Relaxed structures: BaMg2Tl

In BaMg2Tl, one Tl atom in 8 was replaced by Zn, Sn or Hg. All runs used one cell of 32 atoms, in which the atoms and the lattice relaxed.

BaMg2Tl (Fm-3m), relaxed in r2SCAN (VASP):
{"group": "Fm-3m", "cell": {"a": 7.714}, "sites": [["Ba", "4b", 0, 0, 0.5], ["Mg", "8c", 0.25, 0.25, 0.25], ["Tl", "4a", 0, 0, 0]]}

Zn substituting for Tl in BaMg2Tl (Fm-3m), 1 in 8, relaxed in r2SCAN (VASP):
{"group": "Fm-3m", "cell": {"a": 15.374}, "sites": [["Ba", "8c", 0.25, 0.25, 0.25], ["Ba", "24e", 0, 0, 0.2523], ["Mg", "32f", 0.1204, 0.1204, 0.1204], ["Mg", "32f", 0.1257, 0.1257, 0.3743], ["Tl", "4b", 0, 0, 0.5], ["Tl", "24d", 0, 0.25, 0.25], ["Zn", "4a", 0, 0, 0]]}

Zn substituting for Tl in BaMg2Tl (Fm-3m), 1 in 8, relaxed in PBEsol (VASP):
{"group": "Fm-3m", "cell": {"a": 15.206}, "sites": [["Ba", "8c", 0.25, 0.25, 0.25], ["Ba", "24e", 0, 0, 0.2521], ["Mg", "32f", 0.1206, 0.1206, 0.1206], ["Mg", "32f", 0.1256, 0.1256, 0.3744], ["Tl", "4b", 0, 0, 0.5], ["Tl", "24d", 0, 0.25, 0.25], ["Zn", "4a", 0, 0, 0]]}

Sn substituting for Tl in BaMg2Tl (Fm-3m), 1 in 8, relaxed in r2SCAN (VASP):
{"group": "Fm-3m", "cell": {"a": 15.405}, "sites": [["Ba", "8c", 0.25, 0.25, 0.25], ["Ba", "24e", 0, 0, 0.2464], ["Mg", "32f", 0.1241, 0.1241, 0.3759], ["Mg", "32f", 0.1261, 0.1261, 0.1261], ["Sn", "4a", 0, 0, 0], ["Tl", "4b", 0, 0, 0.5], ["Tl", "24d", 0, 0.25, 0.25]]}

Sn substituting for Tl in BaMg2Tl (Fm-3m), 1 in 8, relaxed in PBEsol (VASP):
{"group": "Fm-3m", "cell": {"a": 15.24}, "sites": [["Ba", "8c", 0.25, 0.25, 0.25], ["Ba", "24e", 0, 0, 0.2462], ["Mg", "32f", 0.1241, 0.1241, 0.3759], ["Mg", "32f", 0.1262, 0.1262, 0.1262], ["Sn", "4a", 0, 0, 0], ["Tl", "4b", 0, 0, 0.5], ["Tl", "24d", 0, 0.25, 0.25]]}

Hg substituting for Tl in BaMg2Tl (Fm-3m), 1 in 8, relaxed in r2SCAN (VASP):
{"group": "Fm-3m", "cell": {"a": 15.386}, "sites": [["Ba", "8c", 0.25, 0.25, 0.25], ["Ba", "24e", 0, 0, 0.2527], ["Hg", "4a", 0, 0, 0], ["Mg", "32f", 0.1212, 0.1212, 0.1212], ["Mg", "32f", 0.1256, 0.1256, 0.3744], ["Tl", "4b", 0, 0, 0.5], ["Tl", "24d", 0, 0.25, 0.25]]}

Hg substituting for Tl in BaMg2Tl (Fm-3m), 1 in 8, relaxed in PBEsol (VASP):
{"group": "Fm-3m", "cell": {"a": 15.219}, "sites": [["Ba", "8c", 0.25, 0.25, 0.25], ["Ba", "24e", 0, 0, 0.2526], ["Hg", "4a", 0, 0, 0], ["Mg", "32f", 0.1214, 0.1214, 0.1214], ["Mg", "32f", 0.1256, 0.1256, 0.3744], ["Tl", "4b", 0, 0, 0.5], ["Tl", "24d", 0, 0.25, 0.25]]}
